Relaxed structures: NbMo

The crystal structure of NbMo was changed from CsCl type to Cmmm or Imma. The composition was held, and the atoms and the lattice relaxed within each structure's symmetry.

NbMo (Pm-3m), relaxed in r2SCAN (VASP):
{"group": "Pm-3m", "cell": {"a": 3.22}, "sites": [["Mo", "1b", 0.5, 0.5, 0.5], ["Nb", "1a", 0, 0, 0]]}

NbMo (Pm-3m), relaxed in r2SCAN-L (VASP):
{"group": "Pm-3m", "cell": {"a": 3.229}, "sites": [["Mo", "1b", 0.5, 0.5, 0.5], ["Nb", "1a", 0, 0, 0]]}

NbMo (Cmmm), relaxed in r2SCAN (VASP):
{"group": "Cmmm", "cell": {"a": 3.224, "b": 4.595, "c": 4.505}, "sites": [["Mo", "2c", 0, 0.5, 0.5], ["Nb", "2a", 0, 0, 0]]}

NbMo (Cmmm), relaxed in r2SCAN-L (VASP):
{"group": "Cmmm", "cell": {"a": 3.234, "b": 4.606, "c": 4.521}, "sites": [["Mo", "2c", 0, 0.5, 0.5], ["Nb", "2a", 0, 0, 0]]}

NbMo (Imma), relaxed in r2SCAN (VASP):
{"group": "Imma", "cell": {"a": 3.218, "b": 4.518, "c": 9.202}, "sites": [["Mo", "4e", 0, 0.25, 0.6297], ["Nb", "4e", 0, 0.25, 0.1204]]}

NbMo (Imma), relaxed in PBEsol (VASP):
{"group": "Imma", "cell": {"a": 3.191, "b": 4.495, "c": 9.097}, "sites": [["Mo", "4e", 0, 0.25, 0.629], ["Nb", "4e", 0, 0.25, 0.121]]}

NbMo (Imma), relaxed in LDA (GPAW):
{"group": "Imma", "cell": {"a": 3.165, "b": 4.461, "c": 9.02}, "sites": [["Mo", "4e", 0, 0.25, 0.6287], ["Nb", "4e", 0, 0.25, 0.1213]]}

NbMo (Imma), relaxed in r2SCAN-L (VASP):
{"group": "Imma", "cell": {"a": 3.227, "b": 4.536, "c": 9.217}, "sites": [["Mo", "4e", 0, 0.25, 0.6295], ["Nb", "4e", 0, 0.25, 0.1205]]}

NbMo (Imma), relaxed in AM05 (SIESTA):
{"group": "Imma", "cell": {"a": 3.193, "b": 4.499, "c": 9.106}, "sites": [["Mo", "4e", 0, 0.25, 0.371], ["Nb", "4e", 0, 0.25, 0.879]]}
